Relaxed structures: SnIn2GeP4

In SnIn2GeP4, every In atom was replaced by Al, Ga, Au or Tl. Each began in the structure of SnIn2GeP4, and the atoms and the lattice relaxed within its symmetry.

SnIn2GeP4 (Fmm2), relaxed in rMS-RPBEl (VASP):
{"group": "Fmm2", "cell": {"a": 8.008, "b": 9.429, "c": 10.393}, "sites": [["Ge", "4a", 0, 0, 0.2503], ["In", "8b", 0.25, 0.25, 0.499], ["P", "8c", 0, 0.224, 0.3466], ["P", "8d", 0.2412, 0, 0.118], ["Sn", "4a", 0, 0, 0.7834]]}

SnAl2GeP4 (Fmm2), relaxed in PBEsol (VASP):
{"group": "Fmm2", "cell": {"a": 7.709, "b": 9.226, "c": 9.306}, "sites": [["Al", "8b", 0.25, 0.25, 0.0049], ["Ge", "4a", 0, 0, 0.2542], ["P", "8c", 0, 0.2308, 0.358], ["P", "8d", 0.2409, 0, 0.1004], ["Sn", "4a", 0, 0, 0.7799]]}

SnAl2GeP4 (Fmm2), relaxed in rMS-RPBEl (VASP):
{"group": "Fmm2", "cell": {"a": 7.755, "b": 9.194, "c": 9.644}, "sites": [["Al", "8b", 0.25, 0.25, 0.0006], ["Ge", "4a", 0, 0, 0.2541], ["P", "8c", 0, 0.228, 0.3591], ["P", "8d", 0.2395, 0, 0.1041], ["Sn", "4a", 0, 0, 0.7792]]}

SnGa2GeP4 (Fmm2), relaxed in PBEsol (VASP):
{"group": "Fmm2", "cell": {"a": 7.669, "b": 9.147, "c": 9.504}, "sites": [["Ga", "8b", 0.25, 0.25, 0.0055], ["Ge", "4a", 0, 0, 0.2547], ["P", "8c", 0, 0.2321, 0.3597], ["P", "8d", 0.2392, 0, 0.1012], ["Sn", "4a", 0, 0, 0.7733]]}

SnGa2GeP4 (Fmm2), relaxed in rMS-RPBEl (VASP):
{"group": "Fmm2", "cell": {"a": 7.727, "b": 9.157, "c": 9.808}, "sites": [["Ga", "8b", 0.25, 0.25, 0.4976], ["Ge", "4a", 0, 0, 0.746], ["P", "8c", 0, 0.2299, 0.6401], ["P", "8d", 0.2386, 0, 0.8955], ["Sn", "4a", 0, 0, 0.2269]]}

SnAu2GeP4 (I-42m), relaxed in PBEsol (VASP):
{"group": "I-42m", "cell": {"a": 5.431, "c": 11.755}, "sites": [["Au", "4d", 0, 0.5, 0.25], ["Ge", "2b", 0, 0, 0.5], ["P", "8i", 0.236, 0.236, 0.3714], ["Sn", "2a", 0, 0, 0]]}

SnTl2GeP4 (Fmm2), relaxed in PBEsol (VASP):
{"group": "Fmm2", "cell": {"a": 7.994, "b": 9.448, "c": 10.375}, "sites": [["Ge", "4a", 0, 0, 0.2527], ["P", "8c", 0, 0.2274, 0.3423], ["P", "8d", 0.2409, 0, 0.1199], ["Sn", "4a", 0, 0, 0.7802], ["Tl", "8b", 0.25, 0.25, 0.0017]]}

SnTl2GeP4 (Fmm2), relaxed in rMS-RPBEl (VASP):
{"group": "Fmm2", "cell": {"a": 8.064, "b": 9.456, "c": 10.761}, "sites": [["Ge", "4a", 0, 0, 0.2506], ["P", "8c", 0, 0.224, 0.3442], ["P", "8d", 0.2403, 0, 0.1218], ["Sn", "4a", 0, 0, 0.7791], ["Tl", "8b", 0.25, 0.25, 0.4995]]}

SnGa2GeP4 (Fmm2), held on the lattice of SnIn2GeP4, relaxed in r2SCAN (VASP):
{"group": "Fmm2", "cell": {"a": 7.962, "b": 9.395, "c": 10.284}, "sites": [["Ga", "8b", 0.25, 0.25, 0.4983], ["Ge", "4a", 0, 0, 0.2539], ["P", "8c", 0, 0.229, 0.3622], ["P", "8d", 0.2372, 0, 0.1082], ["Sn", "4a", 0, 0, 0.7695]]}

SnGa2GeP4 (Fmm2), held on the lattice of SnIn2GeP4, relaxed in PBEsol (VASP):
{"group": "Fmm2", "cell": {"a": 7.936, "b": 9.425, "c": 10.03}, "sites": [["Ga", "8b", 0.25, 0.25, 0.4995], ["Ge", "4a", 0, 0, 0.7455], ["P", "8c", 0, 0.2305, 0.6386], ["P", "8d", 0.2376, 0, 0.8942], ["Sn", "4a", 0, 0, 0.2292]]}

SnGa2GeP4 (Fmm2), held on the lattice of SnIn2GeP4, relaxed in rMS-RPBEl (VASP):
{"group": "Fmm2", "cell": {"a": 8.008, "b": 9.43, "c": 10.39}, "sites": [["Ga", "8b", 0.25, 0.25, 0.0027], ["Ge", "4a", 0, 0, 0.7486], ["P", "8c", 0, 0.2262, 0.6381], ["P", "8d", 0.2377, 0, 0.8909], ["Sn", "4a", 0, 0, 0.2271]]}
